Relaxed structures: MoN

In MoN, one Mo atom in 16 (site 2 of 2) was replaced by K, Gd or Er. All runs used one cell of 32 atoms, in which the atoms and the lattice relaxed.

K substituting for Mo (site 2 of 2) in MoN (P63mc), 1 in 16, relaxed in r2SCAN:
32
Lattice="5.8381 -0.0122 0.0003 -2.9296 5.0498 -0.0003 0.0008 -0.0005 11.2533" pbc="T T T"
Mo -2.761 4.953 0.002
N 3.009 1.621 1.408
N -0.096 1.641 1.5
N 1.439 4.3 1.5
N -1.481 4.214 1.569
Mo 3.05 0.125 2.848
Mo 4.325 2.334 2.848
Mo 1.59 2.44 2.828
Mo 5.66 0.09 2.856
N 0 3.358 4.119
N 1.456 0.847 4.251
N 2.903 3.353 4.251
N 4.382 0.828 4.404
Mo 1.314 2.6 5.627
Mo -1.391 2.67 5.624
Mo -0.1 4.907 5.624
Mo -2.772 4.959 5.632
N 2.926 1.669 6.889
N 0.008 1.683 7.021
N 1.455 4.189 7.021
N -1.469 4.206 7.132
Mo 2.981 0.116 8.412
Mo 5.684 0.077 8.422
Mo 1.623 2.421 8.404
Mo 4.299 2.398 8.412
N -0.129 3.433 9.644
N 1.446 0.709 9.699
N 3.018 3.431 9.699
N 4.361 0.84 10.018
K 1.435 2.53 11.2
Mo -1.447 2.719 11.251
Mo -0.17 4.931 11.251

K substituting for Mo (site 2 of 2) in MoN (P63mc), 1 in 16, relaxed in PBEsol:
32
Lattice="5.7549 -0.0022 -0.0001 -2.8794 4.9828 0.0001 0.0001 0 11.2437" pbc="T T T"
Mo -1.417 2.622 0
Mo -0.104 4.897 0
N 2.971 1.605 1.432
N -0.099 1.619 1.487
N -1.448 4.156 1.527
N 1.424 4.257 1.487
Mo 2.966 0.094 2.837
Mo 5.644 0.062 2.833
Mo 1.517 2.444 2.83
Mo 4.277 2.365 2.837
N 1.438 0.837 4.239
N 0.005 3.318 4.155
N 2.87 3.317 4.239
N 4.32 0.826 4.354
Mo 1.355 2.538 5.635
Mo -1.392 2.605 5.621
Mo -2.772 4.921 5.62
Mo -0.076 4.883 5.621
N 2.888 1.653 6.923
N 0.008 1.668 7.013
N 1.436 4.139 7.013
N -1.445 4.155 7.11
Mo 2.927 0.085 8.411
Mo 5.645 0.061 8.412
Mo 1.549 2.426 8.417
Mo 4.265 2.403 8.411
N 1.423 0.715 9.712
N -0.099 3.378 9.667
N 2.968 3.391 9.712
N 4.302 0.837 9.956
K 1.434 2.493 11.21
Mo -2.77 4.919 11.236

K substituting for Mo (site 2 of 2) in MoN (P63mc), 1 in 16, relaxed in r2SCAN+SOC:
32
Lattice="5.8402 -0.0129 0.0001 -2.9312 5.0513 -0.0001 0.0004 -0.0002 11.249" pbc="T T T"
Mo -2.763 4.954 0.004
N 3.011 1.621 1.405
N -0.096 1.642 1.499
N 1.439 4.3 1.499
N -1.483 4.215 1.569
Mo 3.05 0.125 2.847
Mo 4.326 2.335 2.847
Mo 1.593 2.439 2.826
Mo 5.661 0.091 2.855
N 0 3.359 4.116
N 1.456 0.847 4.249
N 2.903 3.354 4.249
N 4.383 0.828 4.403
Mo 1.312 2.602 5.624
Mo -1.392 2.671 5.622
Mo -0.1 4.908 5.622
Mo -2.772 4.96 5.631
N 2.926 1.67 6.885
N 0.008 1.684 7.018
N 1.455 4.19 7.018
N -1.47 4.208 7.13
Mo 2.982 0.115 8.408
Mo 5.685 0.077 8.419
Mo 1.625 2.421 8.4
Mo 4.3 2.398 8.408
N -0.129 3.434 9.639
N 1.446 0.709 9.696
N 3.018 3.432 9.696
N 4.362 0.841 10.015
K 1.434 2.531 11.195
Mo -1.448 2.72 11.247
Mo -0.171 4.933 11.247
